Relaxed structures: PdGa5

In PdGa5, one Ga atom in 20 (2-fold site) was replaced by Si, Zn or Pb. All runs used one cell of 24 atoms, in which the atoms and the lattice relaxed.

Si substituting for Ga (2-fold site) in PdGa5 (I4/mcm), 1 in 20, relaxed in r2SCAN:
{"group": "P4/m", "cell": {"a": 6.418, "c": 9.907}, "sites": [["Ga", "1b", 0, 0, 0.5], ["Ga", "1c", 0.5, 0.5, 0], ["Ga", "1d", 0.5, 0.5, 0.5], ["Ga", "8l", 0.1445, 0.6458, 0.1379], ["Ga", "8l", 0.1448, 0.3542, 0.3604], ["Pd", "2g", 0, 0, 0.2452], ["Pd", "2h", 0.5, 0.5, 0.2496], ["Si", "1a", 0, 0, 0]]}

Si substituting for Ga (2-fold site) in PdGa5 (I4/mcm), 1 in 20, relaxed in PBEsol:
{"group": "P4/m", "cell": {"a": 6.375, "c": 9.919}, "sites": [["Ga", "1b", 0, 0, 0.5], ["Ga", "1c", 0.5, 0.5, 0], ["Ga", "1d", 0.5, 0.5, 0.5], ["Ga", "8l", 0.1451, 0.6466, 0.1374], ["Ga", "8l", 0.1455, 0.3535, 0.3609], ["Pd", "2g", 0, 0, 0.2455], ["Pd", "2h", 0.5, 0.5, 0.2495], ["Si", "1a", 0, 0, 0]]}

Zn substituting for Ga (2-fold site) in PdGa5 (I4/mcm), 1 in 20, relaxed in r2SCAN:
{"group": "P4/m", "cell": {"a": 6.395, "c": 9.957}, "sites": [["Ga", "1b", 0, 0, 0.5], ["Ga", "1c", 0.5, 0.5, 0], ["Ga", "1d", 0.5, 0.5, 0.5], ["Ga", "8l", 0.1429, 0.6497, 0.1383], ["Ga", "8l", 0.1454, 0.3564, 0.3603], ["Pd", "2g", 0, 0, 0.2522], ["Pd", "2h", 0.5, 0.5, 0.2494], ["Zn", "1a", 0, 0, 0]]}

Zn substituting for Ga (2-fold site) in PdGa5 (I4/mcm), 1 in 20, relaxed in PBEsol:
{"group": "P4/m", "cell": {"a": 6.347, "c": 9.97}, "sites": [["Ga", "1b", 0, 0, 0.5], ["Ga", "1c", 0.5, 0.5, 0], ["Ga", "1d", 0.5, 0.5, 0.5], ["Ga", "8l", 0.1437, 0.6505, 0.1376], ["Ga", "8l", 0.1462, 0.3556, 0.3609], ["Pd", "2g", 0, 0, 0.252], ["Pd", "2h", 0.5, 0.5, 0.2493], ["Zn", "1a", 0, 0, 0]]}

Pb substituting for Ga (2-fold site) in PdGa5 (I4/mcm), 1 in 20, relaxed in r2SCAN:
{"group": "P4/m", "cell": {"a": 6.494, "c": 10.145}, "sites": [["Ga", "1b", 0, 0, 0.5], ["Ga", "1c", 0.5, 0.5, 0], ["Ga", "1d", 0.5, 0.5, 0.5], ["Ga", "8l", 0.1461, 0.3532, 0.3648], ["Ga", "8l", 0.1505, 0.6326, 0.15], ["Pb", "1a", 0, 0, 0], ["Pd", "2g", 0, 0, 0.2638], ["Pd", "2h", 0.5, 0.5, 0.2528]]}

Pb substituting for Ga (2-fold site) in PdGa5 (I4/mcm), 1 in 20, relaxed in PBEsol:
{"group": "P4/m", "cell": {"a": 6.447, "c": 10.157}, "sites": [["Ga", "1b", 0, 0, 0.5], ["Ga", "1c", 0.5, 0.5, 0], ["Ga", "1d", 0.5, 0.5, 0.5], ["Ga", "8l", 0.1468, 0.3528, 0.3651], ["Ga", "8l", 0.1512, 0.6338, 0.1488], ["Pb", "1a", 0, 0, 0], ["Pd", "2g", 0, 0, 0.2634], ["Pd", "2h", 0.5, 0.5, 0.253]]}
